Relaxed structures: Ga2AlP3

The amount of S in Ga2AlP3 was varied, by putting it in place of one P atom (site 3 of 6) in cells of 36 and 12 atoms. In each cell the atoms and the lattice relaxed.

S substituting for P (site 3 of 6) in Ga2AlP3 (P3m1), 5.56% S, spin-polarized, relaxed in PBEsol (VASP):
{"group": "P31m", "cell": {"a": 6.659, "c": 18.964}, "sites": [["Al", "3c", 0, 0.3338, 0.9997], ["Al", "3c", 0, 0.3381, 0.3321], ["Ga", "1a", 0, 0, 0.1656], ["Ga", "1a", 0, 0, 0.5073], ["Ga", "1a", 0, 0, 0.8329], ["Ga", "2b", "1/3", "2/3", 0.1668], ["Ga", "2b", "1/3", "2/3", 0.5011], ["Ga", "2b", "1/3", "2/3", 0.8326], ["Ga", "3c", 0, 0.3335, 0.6672], ["P", "1a", 0, 0, 0.0412], ["P", "1a", 0, 0, 0.708], ["P", "2b", "1/3", "2/3", 0.0421], ["P", "2b", "1/3", "2/3", 0.3763], ["P", "2b", "1/3", "2/3", 0.708], ["P", "3c", 0, 0.3323, 0.2087], ["P", "3c", 0, 0.3337, 0.8745], ["P", "3c", 0, 0.3359, 0.5418], ["S", "1a", 0, 0, 0.3751]]}

S substituting for P (site 3 of 6) in Ga2AlP3 (P3m1), 16.7% S, relaxed in PBEsol (VASP):
12
Lattice="3.8865 0 0 -1.9433 3.3658 0 0 0 18.5867" pbc="T T T"
P 0 2.244 2.363
Ga 1.943 1.122 3.134
P 1.943 1.122 5.508
Ga 0 2.244 6.237
P 0 2.244 8.623
Ga 1.943 1.122 9.177
S 1.943 1.122 11.607
Al 0 2.244 12.325
P 0 2.244 14.647
Ga 1.943 1.122 15.431
P 1.943 1.122 17.795
Al 0 2.244 18.576
